Relaxed structures: Cd4Hg3Te7

In Cd4Hg3Te7, one Cd atom in 8 (site 3 of 4) was replaced by Al, V or Zn. All runs used one cell of 28 atoms, in which the atoms and the lattice relaxed.

Cd4Hg3Te7 (C2), relaxed in r2SCAN:
{"group": "C2", "cell": {"a": 6.568, "b": 45.882, "c": 4.645, "beta": 134.99}, "sites": [["Cd", "2b", 0, 0.1428, 0.5], ["Cd", "2b", 0, 0.4287, 0.5], ["Cd", "2b", 0, 0.5715, 0.5], ["Cd", "2b", 0, 0.7141, 0.5], ["Hg", "2b", 0, 0.0001, 0.5], ["Hg", "2b", 0, 0.2856, 0.5], ["Hg", "2b", 0, 0.8571, 0.5], ["Te", "2a", 0, 0.036, 0], ["Te", "2a", 0, 0.1785, 0], ["Te", "2a", 0, 0.3214, 0], ["Te", "2a", 0, 0.4642, 0], ["Te", "2a", 0, 0.6072, 0], ["Te", "2a", 0, 0.7497, 0], ["Te", "2a", 0, 0.8931, 0]]}

Cd4Hg3Te7 (C2), relaxed in PBEsol:
{"group": "C2", "cell": {"a": 6.501, "b": 45.456, "c": 4.597, "beta": 134.99}, "sites": [["Cd", "2a", 0, 0.1428, 0], ["Cd", "2a", 0, 0.4287, 0], ["Cd", "2a", 0, 0.5716, 0], ["Cd", "2a", 0, 0.7141, 0], ["Hg", "2a", 0, 0.0001, 0], ["Hg", "2a", 0, 0.2856, 0], ["Hg", "2a", 0, 0.8572, 0], ["Te", "2b", 0, 0.036, 0.5], ["Te", "2b", 0, 0.1784, 0.5], ["Te", "2b", 0, 0.3214, 0.5], ["Te", "2b", 0, 0.4643, 0.5], ["Te", "2b", 0, 0.6072, 0.5], ["Te", "2b", 0, 0.7496, 0.5], ["Te", "2b", 0, 0.8931, 0.5]]}

Cd4Hg3Te7 (C2), relaxed in r2SCAN+D3(BJ)-ATM:
{"group": "C2", "cell": {"a": 6.536, "b": 45.659, "c": 4.622, "beta": 134.99}, "sites": [["Cd", "2a", 0, 0.1428, 0], ["Cd", "2a", 0, 0.4287, 0], ["Cd", "2a", 0, 0.5715, 0], ["Cd", "2a", 0, 0.7141, 0], ["Hg", "2a", 0, 0.0001, 0], ["Hg", "2a", 0, 0.2856, 0], ["Hg", "2a", 0, 0.8571, 0], ["Te", "2b", 0, 0.036, 0.5], ["Te", "2b", 0, 0.1785, 0.5], ["Te", "2b", 0, 0.3214, 0.5], ["Te", "2b", 0, 0.4642, 0.5], ["Te", "2b", 0, 0.6072, 0.5], ["Te", "2b", 0, 0.7497, 0.5], ["Te", "2b", 0, 0.8931, 0.5]]}

Al substituting for Cd (site 3 of 4) in Cd4Hg3Te7 (C2), 1 in 8, relaxed in r2SCAN:
28
Lattice="-4.6411 4.6405 0 -4.6421 -4.6415 0 2.321 2.3207 22.9599" pbc="T T T"
Hg 0 0 0.122
Te -6.891 -0.002 1.73
Te -2.392 0.001 1.73
Cd -2.321 -2.321 3.304
Cd -2.321 2.32 3.305
Te -4.643 -2.442 5.04
Te -4.64 2.441 5.04
Cd -4.642 -0.001 6.563
Al 0 0 6.558
Te -7.086 0.002 8.075
Te -2.197 -0.003 8.075
Cd -2.321 -2.321 9.817
Cd -2.321 2.32 9.806
Te -4.646 -2.239 11.374
Te -4.638 2.238 11.374
Hg 0 0 12.973
Hg -4.642 -0.001 13.254
Te -2.263 -0.018 14.733
Te -2.378 4.659 14.733
Hg -2.321 -2.321 16.446
Hg -2.321 2.32 16.355
Te -4.616 2.311 18.065
Te -0.025 2.33 18.065
Cd -4.642 -0.001 19.701
Cd 0 0 19.674
Te -2.314 -0.047 21.34
Te -2.327 4.687 21.34
Hg -2.321 2.32 22.848

Al substituting for Cd (site 3 of 4) in Cd4Hg3Te7 (C2), 1 in 8, relaxed in PBEsol:
28
Lattice="-4.596 4.5937 0 -4.5964 -4.5941 0 2.2982 2.2971 22.7291" pbc="T T T"
Hg 0 0 0.089
Te -6.842 -0.002 1.695
Te -2.35 0.002 1.695
Cd -2.298 -2.297 3.27
Cd -2.298 2.297 3.272
Te -4.597 -2.396 4.972
Te -4.595 2.396 4.972
Cd -4.596 0 6.499
Al 0 0 6.494
Te -6.995 0.003 8.015
Te -2.198 -0.004 8.015
Cd -2.298 -2.297 9.72
Cd -2.298 2.297 9.706
Te -4.601 -2.237 11.276
Te -4.592 2.237 11.276
Hg 0 0 12.879
Hg -4.596 0 13.073
Te -2.257 -0.013 14.588
Te -2.339 4.607 14.588
Hg -2.298 2.297 16.205
Hg -2.298 -2.297 16.267
Te -4.578 2.289 17.88
Te -0.018 2.305 17.88
Cd -4.596 0 19.502
Cd 0 0 19.478
Te -2.292 -0.033 21.121
Te -2.304 4.627 21.121
Hg -2.298 2.297 22.658

Al substituting for Cd (site 3 of 4) in Cd4Hg3Te7 (C2), 1 in 8, relaxed in r2SCAN+D3(BJ)-ATM:
28
Lattice="-4.618 4.6174 0 -4.6198 -4.6192 0 2.3099 2.3096 22.8375" pbc="T T T"
Hg 0 0 0.147
Te -6.846 -0.003 1.72
Te -2.392 0.001 1.72
Cd -2.31 -2.31 3.288
Cd -2.309 2.309 3.29
Te -4.62 -2.429 5.012
Te -4.618 2.427 5.012
Cd -4.619 -0.001 6.529
Al 0 0 6.523
Te -7.051 0.002 8.034
Te -2.187 -0.004 8.034
Cd -2.31 -2.31 9.765
Cd -2.309 2.309 9.751
Te -4.624 -2.213 11.315
Te -4.614 2.211 11.315
Hg 0 0 12.87
Hg -4.619 -0.001 13.213
Te -2.236 -0.024 14.653
Te -2.382 4.641 14.653
Hg -2.309 2.309 16.255
Hg -2.31 -2.31 16.368
Te -4.587 2.296 17.968
Te -0.031 2.322 17.968
Cd -4.619 -0.001 19.601
Cd 0 0 19.565
Te -2.301 -0.059 21.227
Te -2.317 4.676 21.227
Hg -2.309 2.309 22.705

V substituting for Cd (site 3 of 4) in Cd4Hg3Te7 (C2), 1 in 8, spin-polarized, relaxed in r2SCAN:
28
Lattice="-4.6245 4.6698 0 -4.6256 -4.6707 0 2.3128 2.3353 22.7613" pbc="T T T"
Hg -4.625 0 0.021
Hg 0 0 0.04
Te -6.933 -0.001 1.702
Te -2.317 0 1.702
Cd -2.313 -2.335 3.311
Cd -2.312 2.335 3.312
Te -4.625 -2.311 4.979
Te -4.625 2.31 4.979
V 0 0 6.348
Cd -4.625 0 6.625
Te -7.081 -0.001 8.044
Te -2.169 0 8.044
Cd -2.313 -2.335 9.68
Cd -2.312 2.335 9.68
Te -4.625 -2.3 11.318
Te -4.625 2.299 11.318
Hg 0 0 12.898
Hg -4.625 0 13.021
Te -2.286 -0.001 14.61
Te -2.338 4.671 14.61
Hg -2.313 -2.335 16.24
Hg -2.312 2.335 16.235
Te -4.623 2.331 17.903
Te -0.001 2.339 17.903
Cd -4.625 0 19.523
Cd 0 0 19.514
Te -2.31 -0.004 21.169
Te -2.314 4.674 21.169

V substituting for Cd (site 3 of 4) in Cd4Hg3Te7 (C2), 1 in 8, spin-polarized, relaxed in PBEsol:
28
Lattice="-4.6039 4.6046 0 -4.5806 -4.5814 0 2.2903 2.2907 22.5586" pbc="T T T"
Hg -4.592 0.012 0.012
Hg 0 0 0.083
Te -6.866 0.022 1.693
Te -2.318 0.001 1.693
Cd -2.29 -2.291 3.313
Cd -2.302 2.302 3.293
Te -4.595 -2.377 4.951
Te -4.589 2.4 4.951
Cd -4.592 0.012 6.446
V 0 0 6.44
Te -6.984 0.009 7.935
Te -2.201 0.014 7.935
Cd -2.29 -2.291 9.574
Cd -2.302 2.302 9.593
Te -4.582 -2.262 11.195
Te -4.602 2.285 11.195
Hg 0 0 12.806
Hg -4.592 0.012 12.879
Te -2.28 0.004 14.467
Te -2.324 4.6 14.467
Hg -2.29 -2.291 16.104
Hg -2.302 2.302 16.096
Te -4.595 2.306 17.737
Te -0.009 2.298 17.737
Cd -4.592 0.012 19.358
Cd 0 0 19.354
Te -2.296 -0.01 20.979
Te -2.308 4.615 20.979

V substituting for Cd (site 3 of 4) in Cd4Hg3Te7 (C2), 1 in 8, spin-polarized, relaxed in r2SCAN+D3(BJ)-ATM:
28
Lattice="-4.6021 4.6496 0 -4.6031 -4.6503 0 2.3016 2.3252 22.6306" pbc="T T T"
Hg -4.603 0 0.028
Hg 0 0 0.037
Te -6.902 -0.001 1.695
Te -2.303 0.001 1.695
Cd -2.302 -2.325 3.294
Cd -2.301 2.325 3.297
Te -4.602 -2.292 4.953
Te -4.603 2.291 4.953
V 0 0 6.296
Cd -4.603 0 6.605
Te -7.056 -0.001 7.997
Te -2.15 0 7.997
Cd -2.302 -2.325 9.62
Cd -2.301 2.325 9.62
Te -4.603 -2.278 11.252
Te -4.602 2.278 11.252
Hg 0 0 12.795
Hg -4.603 0 12.967
Te -2.263 -0.001 14.525
Te -2.339 4.65 14.525
Hg -2.302 -2.325 16.144
Hg -2.301 2.325 16.14
Te -4.602 2.319 17.801
Te -0.001 2.331 17.801
Cd -4.603 0 19.414
Cd 0 0 19.399
Te -2.298 -0.002 21.049
Te -2.305 4.652 21.049

Zn substituting for Cd (site 3 of 4) in Cd4Hg3Te7 (C2), 1 in 8, relaxed in r2SCAN:
28
Lattice="-4.6199 4.6198 0 -4.6209 -4.6208 0 2.3105 2.3104 22.8385" pbc="T T T"
Hg -4.62 -0.001 -0.002
Hg 0 0 0.125
Te -6.895 -0.001 1.718
Te -2.346 0 1.718
Cd -2.31 -2.31 3.36
Cd -2.31 2.31 3.361
Te -4.621 -2.418 5.009
Te -4.62 2.417 5.009
Cd -4.62 -0.001 6.524
Zn 0 0 6.524
Te -7.038 0 8.038
Te -2.203 -0.001 8.038
Cd -2.31 -2.31 9.688
Cd -2.31 2.31 9.686
Te -4.621 -2.275 11.33
Te -4.619 2.274 11.33
Hg 0 0 12.927
Hg -4.62 -0.001 13.053
Te -2.283 -0.006 14.641
Te -2.337 4.625 14.641
Hg -2.31 -2.31 16.306
Hg -2.31 2.31 16.281
Te -4.613 2.306 17.955
Te -0.007 2.314 17.955
Cd -4.62 -0.001 19.604
Cd 0 0 19.594
Te -2.308 -0.028 21.243
Te -2.312 4.648 21.243

Zn substituting for Cd (site 3 of 4) in Cd4Hg3Te7 (C2), 1 in 8, relaxed in PBEsol:
28
Lattice="-4.5743 4.5741 0 -4.5754 -4.5752 0 2.2877 2.2876 22.6239" pbc="T T T"
Hg -4.575 -0.001 0.015
Hg 0 0 0.107
Te -6.834 -0.001 1.702
Te -2.316 0 1.702
Cd -2.288 -2.288 3.328
Cd -2.287 2.287 3.329
Te -4.575 -2.391 4.96
Te -4.575 2.39 4.96
Cd -4.575 -0.001 6.462
Zn 0 0 6.462
Te -6.965 -0.001 7.964
Te -2.185 -0.001 7.964
Cd -2.288 -2.288 9.596
Cd -2.287 2.287 9.595
Te -4.576 -2.26 11.223
Te -4.574 2.259 11.223
Hg 0 0 12.822
Hg -4.575 -0.001 12.911
Te -2.267 -0.004 14.504
Te -2.307 4.578 14.504
Hg -2.287 2.287 16.135
Hg -2.288 -2.288 16.15
Te -4.57 2.284 17.787
Te -0.004 2.291 17.787
Cd -4.575 -0.001 19.42
Cd 0 0 19.412
Te -2.285 -0.021 21.044
Te -2.289 4.596 21.044

Zn substituting for Cd (site 3 of 4) in Cd4Hg3Te7 (C2), 1 in 8, relaxed in r2SCAN+D3(BJ)-ATM:
28
Lattice="-4.5975 4.5975 0 -4.5986 -4.5985 0 2.2993 2.2993 22.7263" pbc="T T T"
Hg 0 0 0.137
Te -6.856 -0.001 1.711
Te -2.34 0 1.711
Cd -2.299 -2.299 3.344
Cd -2.299 2.299 3.345
Te -4.598 -2.407 4.985
Te -4.598 2.406 4.985
Cd -4.598 -0.001 6.492
Zn 0 0 6.492
Te -7.004 0 7.998
Te -2.192 -0.001 7.998
Cd -2.299 -2.299 9.64
Cd -2.299 2.299 9.638
Te -4.599 -2.259 11.273
Te -4.597 2.258 11.273
Hg 0 0 12.851
Hg -4.598 -0.001 13
Te -2.266 -0.007 14.569
Te -2.331 4.605 14.569
Hg -2.299 -2.299 16.229
Hg -2.299 2.299 16.198
Te -4.589 2.293 17.867
Te -0.009 2.304 17.867
Cd -4.598 -0.001 19.509
Cd 0 0 19.496
Te -2.296 -0.034 21.139
Te -2.302 4.631 21.139
Hg -2.299 2.299 22.713
